Relaxed structures: Zr3Au

Biaxial strain was applied to Zr3Au in the (111) plane. Positive strain is tensile. The atoms and the rest of the lattice relaxed, so that the only stress is the imposed one.

Zr3Au (Pm-3n), -1.5% biaxial strain in the (111) plane, relaxed in r2SCAN (VASP):
{"group": "R-3c", "cell": {"a": 7.676, "c": 9.701}, "sites": [["Au", "6b", 0, 0, 0], ["Zr", "18e", 0, 0.2516, 0.75]]}

Zr3Au (Pm-3n), -1.5% biaxial strain in the (111) plane, relaxed in PBEsol (Quantum ESPRESSO):
{"group": "R-3c", "cell": {"a": 7.588, "c": 9.589}, "sites": [["Au", "6b", 0, 0, 0], ["Zr", "18e", 0, 0.2508, 0.75]]}

Zr3Au (Pm-3n), +1.5% biaxial strain in the (111) plane, relaxed in r2SCAN (VASP):
{"group": "R-3c", "cell": {"a": 7.91, "c": 9.384}, "sites": [["Au", "6b", 0, 0, 0], ["Zr", "18e", 0, 0.2479, 0.25]]}

Zr3Au (Pm-3n), +1.5% biaxial strain in the (111) plane, relaxed in PBEsol (Quantum ESPRESSO):
{"group": "R-3c", "cell": {"a": 7.819, "c": 9.281}, "sites": [["Au", "6b", 0, 0, 0], ["Zr", "18e", 0, 0.2487, 0.25]]}

Zr3Au (Pm-3n), +3% biaxial strain in the (111) plane, relaxed in r2SCAN (VASP):
{"group": "R-3c", "cell": {"a": 8.027, "c": 9.23}, "sites": [["Au", "6b", 0, 0, 0], ["Zr", "18e", 0, 0.2459, 0.25]]}

Zr3Au (Pm-3n), +3% biaxial strain in the (111) plane, relaxed in PBEsol (Quantum ESPRESSO):
{"group": "R-3c", "cell": {"a": 7.935, "c": 9.131}, "sites": [["Au", "6b", 0, 0, 0], ["Zr", "18e", 0, 0.2472, 0.25]]}

Zr3Au (Pm-3n), +3% biaxial strain in the (111) plane, other dimensions held, relaxed in r2SCAN (VASP):
{"group": "R-3c", "cell": {"a": 8.027, "c": 9.544}, "sites": [["Au", "6b", 0, 0, 0], ["Zr", "18e", 0, 0.2475, 0.25]]}

Zr3Au (Pm-3n), +3% biaxial strain in the (111) plane, other dimensions held, relaxed in PBEsol (Quantum ESPRESSO):
{"group": "R-3c", "cell": {"a": 7.935, "c": 9.435}, "sites": [["Au", "6b", 0, 0, 0], ["Zr", "18e", 0, 0.2483, 0.25]]}
